Tetragonal LuSc2AlN4 from first principles

This crystal was built from YSc2GaN4 (I-4m2; itself made from YSc3N4 by substitution) by replacing Y by In, then replacing Ga by Al, then replacing In by Lu.

How was it computed?
VASP relaxed the cell in r2SCAN, with PBE PAW potentials (N, Al, Sc_sv, Lu), a 520 eV cutoff, Gaussian smearing of 0.1 eV. A copy was also relaxed with PBE (VASP) and the machine-learned potential PET-MAD-S 1.6.

Computing times, on virtual CPUs of a shared server
Method | k-points | One run
r2SCAN (VASP) | 11×11×11 | not given
r2SCAN (GPAW) | 11×11×11 | 15 min on 8 CPUs
PBE (VASP) | 11×11×11 | not given
revTPSS (VASP) | 11×11×11 | not given
PET-MAD-S 1.6 | n/a | under 1 s on 1 CPU
One run is the wall time to compute the 8-atom cell from scratch, at fixed geometry with those k-points, plus any analysis of its bands, orbitals and charges, which differs between methods.

A machine-learned potential finds that this structure, once disturbed, distorts and gains at least 5 meV per atom.

Where are the atoms?
The crystal is tetragonal (I-4m2). Its primitive cell in POSCAR format:
LuSc2AlN4
1.0
-2.2599 4.4381 -2.2599
2.2599 4.4381 2.2599
2.2599 -4.4381 -2.2599
N Sc Al Lu
4 2 1 1
Direct
0.5126 0.0126 0.5
0.2551 0.2551 0
0.9874 0.4874 0.5
0.7449 0.7449 0
0.5 0.5 0
0.25 0.75 0.5
0.75 0.25 0.5
0 0 0

Lu has 6 N at 2.26 Å; Sc has 6 N at 2.17 to 2.33 Å; Al has 6 N at 2.11 to 2.26 Å.

What does the calculation predict?
Property | r2SCAN | PBE | PET-MAD-S 1.6
Band gap (eV) | 0.65 | 0.29 | n/a
Formation energy (eV/atom) | −1.829 | −1.544 | −1.873
Volume per atom (Å³) | 11.33 | 11.47 | 11.14
Harmonic-mean hole mass (m_e) | 0.33 | n/a | n/a

In r2SCAN the gap is direct; the valence edge is mainly N p; the conduction edge is mainly Sc d and Lu d.

What is known of its stability?
At 0 K, PET-MAD-S 1.6 finds it unstable, with imaginary vibration at the zone centre (down to 155i cm⁻¹).